PdIr2Si3 (P4mm)

This crystal was modelled from PdNi2Si3 (Pmm2; itself made from NiSi by substitution) by replacing Ni by Ir.

We optimised the atoms and lattice with plane-wave LDA in VASP, keeping the symmetry. For comparison we relaxed it with the machine-learned potential SevenNet-l3i5.

Computing times, on virtual CPUs of a shared server
Method | k-points | One run
LDA (VASP) | 10×10×2 | 2 min on 2 CPUs
SevenNet-l3i5 | n/a | under 1 s on 1 CPU
One run is the wall time to compute the 12-atom cell from scratch, at fixed geometry with those k-points, plus any analysis of its bands, orbitals and charges, which differs between methods.

A machine-learned potential finds that this structure, once disturbed, distorts and gains at least 27 meV per atom. The density of states is a broadened average over interpolated bands, and can be 20% or more from the value at the Fermi level itself.

data_PdIr2Si3
_symmetry_space_group_name_H-M 'P4mm'
_symmetry_Int_Tables_number 99
_cell_length_a 3.279
_cell_length_b 3.279
_cell_length_c 15.217
_cell_angle_alpha 90
_cell_angle_beta 90
_cell_angle_gamma 90
loop_
_atom_site_label
_atom_site_fract_x
_atom_site_fract_y
_atom_site_fract_z
Si1 0 0 0.0522
Si2 0.5 0.5 0.2803
Si3 0 0 0.3833
Si4 0.5 0.5 0.615
Si5 0 0 0.7215
Si6 0.5 0.5 0.9471
Ir1 0 0 0.2238
Ir2 0 0 0.5641
Ir3 0.5 0.5 0.4375
Ir4 0 0 0.8928
Pd1 0.5 0.5 0.1067
Pd2 0.5 0.5 0.7758

Formation energy (eV/atom): LDA gives −0.550, SevenNet-l3i5 gives −0.499
Volume per atom (Å³): LDA gives 13.63, SevenNet-l3i5 gives 14.31
Density of states within 0.4 eV of E_F (states/eV per atom): LDA gives 0.47

It has no band gap in LDA.

At 0 K, SevenNet-l3i5 finds it unstable against strain.